TiNbZrS3Se3 (R3)

TiNbZrS3Se3 was built from Hf2ZrS3Se3 (R3; itself made from HfSSe by substitution) by replacing 50% of the Hf by Ti in an ordered pattern, then replacing Hf by Nb.

r2SCAN+D3(BJ): meta-GGA DFT (VASP), gave the structure
HSE06+D3(BJ): hybrid DFT (VASP), at the r2SCAN+D3(BJ) geometry
rev-vdW-DF2: plane-wave DFT (VASP), relaxed for itself

Computing times, on virtual CPUs of a shared Intel Xeon server
Method | k-points | One run
r2SCAN+D3(BJ) (VASP) | 6×6×6 | 4.4 min on 2 CPUs
rev-vdW-DF2 (VASP) | 6×6×6 | 2.4 min on 6 CPUs
TASK (VASP) | 6×6×6 | 40 min on 1 CPU
HSE06+D3(BJ) (VASP) | 6×6×6 | 35 min on 16 CPUs
One run is the wall time to compute the 9-atom cell from scratch, at fixed geometry with those k-points, plus any analysis of its bands, orbitals and charges, which differs between methods. HSE06+D3(BJ) (VASP) takes its exact exchange from every second k-point along each axis.

The formation energy's elemental references include the S8 molecule. HSE06+D3(BJ) tends to make a metal's bands too wide and its moments too large, so a GGA is often nearer to measurement. The density of states is a broadened average over interpolated bands, and can be 20% or more from the value at the Fermi level itself.

The crystal is trigonal (R3). Its primitive cell in extended XYZ format, in Å:
9
Lattice="3.0632 1.7686 5.97 -3.0632 1.7686 5.97 0 -3.5371 5.97" pbc="T T T"
S 1.081 -1.832 7.455
S 1.046 1.852 7.455
S -2.127 -0.02 7.455
Se 2 -0.035 10.381
Se -1.031 -1.714 10.381
Se -0.969 1.75 10.381
Zr 0 0 6.069
Ti 0 0 11.989
Nb 0 0 0.074

Formation energy (eV/atom): r2SCAN+D3(BJ) gives −1.388, rev-vdW-DF2 gives −1.264
Volume per atom (Å³): r2SCAN+D3(BJ) gives 21.56, rev-vdW-DF2 gives 21.26
Density of states at E_F (states/eV per atom): r2SCAN+D3(BJ) gives 0.47, HSE06+D3(BJ) gives 0.33, rev-vdW-DF2 gives 0.47

It has no band gap in r2SCAN+D3(BJ), and the states at the Fermi level are mainly Nb d and Ti d. It has none in HSE06+D3(BJ) either.